Crystal record: BaGeSi (R3)

This crystal was derived from BaSnSi (R3; itself made from BaSi2 by substitution) by replacing Sn by Ge.

How was it computed?
PBE: plane-wave DFT (GPAW), gave the structure
PET-OMAD-S: machine-learned potential, relaxed for itself

Computing times, on virtual CPUs of a shared server
Method | k-points | One run
PBE (GPAW) | 5×5×5 | 3 min on 4 CPUs
PET-OMAD-S | n/a | under 1 s on 1 CPU
One run is the wall time to compute the 12-atom cell from scratch, at fixed geometry with those k-points, plus any analysis of its bands, orbitals and charges, which differs between methods.

Where are the atoms?
The crystal is trigonal, R3 (No. 146, hexagonal axes), with a = 9.750 Å, c = 11.946 Å. Its sites are Si 9b (0.4556, 0.0613, 0.2268), 3a (0, 0, 0.9192); Ge 9b (0.0424, 0.4408, 0.0285), 3a (0, 0, 0.3250); Ba 3a (0, 0, 0.6184), 9b (0.2513, 0.2494, 0.1238).

What does the calculation predict?
Property | Method and value
Band gap (eV) | PBE gives 0.04
Formation energy (eV/atom) | PBE gives −0.418, PET-OMAD-S gives −0.466
Volume per atom (Å³) | PBE gives 27.32, PET-OMAD-S gives 25.97
Bulk modulus (GPa) | PET-OMAD-S gives 49

What is known of its stability?
At 0 K, PET-OMAD-S finds no imaginary vibration at the zone centre.